Trigonal BaMnO3 from first principles

BaMnO3 was modelled from BaVO3 (P-3m1) by replacing V by Mn.

We optimised the atoms and lattice with plane-wave r2SCAN in our DFT code, keeping the symmetry. We then ran the hybrid HSE06 (our DFT code) on the result. For comparison we relaxed it with PBEsol (our DFT code).

Computing times, on virtual CPUs of a shared AMD EPYC server
Method | k-points | One run
r2SCAN (our DFT code) | 7×7×3 | 3.4 min on 2 CPUs
r2SCAN (VASP) | 7×7×3 | not given
PBEsol (our DFT code) | 7×7×3 | 2.2 min on 2 CPUs
OFR2 (VASP) | 7×7×3 | not given
r2SCAN (our DFT code, second run) | 7×7×3 | 83 s on 2 CPUs
HSE06 (our DFT code) | 7×7×3 | 1.7 min on 16 CPUs
PBEsol+DMFT (w2dynamics) | 8×8×4 | not given
One run is the wall time to compute the 25-atom cell from scratch, at fixed geometry with those k-points, plus any analysis of its bands, orbitals and charges, which differs between methods. DMFT's k-points and times are for primitive cells, which can have fewer atoms, and one run covers its bands and all the iterations of its loop.

The formation energy's elemental references include antiferromagnetic fcc Mn. Bulk BaMnO3 was computed with parallel spins. At its relaxed geometry under PBEsol, the lower of two antiparallel starts ends about 135 meV per magnetic atom lower, so the moment, gap and stability given are not the ground state's.

data_BaMnO3
_symmetry_space_group_name_H-M 'P-3m1'
_symmetry_Int_Tables_number 164
_cell_length_a 5.612
_cell_length_b 5.612
_cell_length_c 11.476
_cell_angle_alpha 90
_cell_angle_beta 90
_cell_angle_gamma 120
loop_
_atom_site_label
_atom_site_fract_x
_atom_site_fract_y
_atom_site_fract_z
O1 0 0.5 0
O2 0.1469 0.2939 0.3926
O3 0.3414 0.1707 0.1953
Mn1 0 0 0.5
Mn2 0 0 0.2811
Mn3 0.6667 0.3333 0.0954
Ba1 0 0 0
Ba2 0.3333 0.6667 0.2032
Ba3 0.6667 0.3333 0.4004

Property | r2SCAN | HSE06 | PBEsol
Band gap (eV) | 0.62 | 1.31 | 0.00
Formation energy (eV/atom) | −2.553 | n/a | −2.321
Spin moment per atom (μB) | 0.60 | 0.60 | 0.60
Volume per atom (Å³) | 12.52 | n/a | 12.23

In r2SCAN the valence edge is mainly O p and Mn d; the conduction edge is mainly Mn d and O p. The machine-learned potential SevenNet-0 disagrees on the volume per atom, giving 13.41 Å³. Dynamical mean-field theory (PBEsol+DMFT in w2dynamics; U = 6.8 eV and J = 0.76 eV on Mn d; a static U of 8 eV on O p) describes the paramagnet at 600 K. Such results depend on U and J, and a gap is typically 0.6 eV off. The paramagnet is an insulator, whose states are 57% Mn d just below the gap and 78% just above. It has a gap of about 1.4 eV and unscreened d moments of up to 3.0 μB.

A sample of this composition has been made, with a cell that fits R-3m (Gonçalves et al., 2014).

At 0 K, PBEsol finds it unstable in this magnetic order.